Tetragonal Ru4IrNiAl6 from first principles

The starting structure is that of RuAl (Pm-3m), with 1/6 of the Ru replaced by Ni and 1/6 of the Ru replaced by Ir in one ordered arrangement.

Method
We optimised the atoms and lattice with plane-wave r2SCAN in our DFT code, keeping the symmetry. We then ran the hybrid HSE06 (our DFT code) on the result. For comparison we relaxed it with PBEsol (our DFT code).

Computing times, on virtual CPUs of a shared AMD EPYC server
Method | k-points | One run
r2SCAN (our DFT code) | 11×11×2 | 72 s on 1 CPU
r2SCAN (VASP) | 11×11×2 | not given
PBEsol (our DFT code) | 11×11×2 | 37 s on 1 CPU
MS-B86bl (VASP) | 11×11×2 | not given
r2SCAN+rVV10 (our DFT code) | 11×11×2 | 54 s on 1 CPU
HSE06 (our DFT code) | 10×10×2 | 85 s on 6 CPUs
HISS (our DFT code) | 10×10×2 | 64 s on 6 CPUs
One run is the wall time to compute the 12-atom cell from scratch, at fixed geometry with those k-points, plus any analysis of its bands, orbitals and charges, which differs between methods.

The properties listed below are for a state with no moment on Ni. HSE06 tends to make a metal's bands too wide and its moments too large, so a GGA is often nearer to measurement. The density of states is a broadened average over interpolated bands, and can be 20% or more from the value at the Fermi level itself.

Structure
data_Ru4IrNiAl6
_symmetry_space_group_name_H-M 'P4mm'
_symmetry_Int_Tables_number 99
_cell_length_a 2.98
_cell_length_b 2.98
_cell_length_c 17.642
_cell_angle_alpha 90
_cell_angle_beta 90
_cell_angle_gamma 90
loop_
_atom_site_label
_atom_site_fract_x
_atom_site_fract_y
_atom_site_fract_z
Al1 0 0 0.9989
Al2 0 0 0.1733
Al3 0 0 0.3359
Al4 0 0 0.4977
Al5 0 0 0.6624
Al6 0 0 0.8317
Ni1 0.5 0.5 0.4166
Ru1 0.5 0.5 0.2567
Ru2 0.5 0.5 0.5768
Ru3 0.5 0.5 0.7472
Ru4 0.5 0.5 0.9164
Ir1 0.5 0.5 0.0863

Properties
Formation energy (eV/atom): r2SCAN gives −0.795, PBEsol gives −0.715
Volume per atom (Å³): r2SCAN gives 13.05, PBEsol gives 12.98
Density of states within 0.4 eV of E_F (states/eV per atom): r2SCAN gives 0.51, HSE06 gives 0.38, PBEsol gives 0.55

It has no band gap in r2SCAN, and the states at the Fermi level are mainly Ru d. It has none in HSE06 or HISS either.

Stability
At 0 K, the machine-learned potential SevenNet-l3i5 finds no imaginary vibration in a supercell of 48 atoms.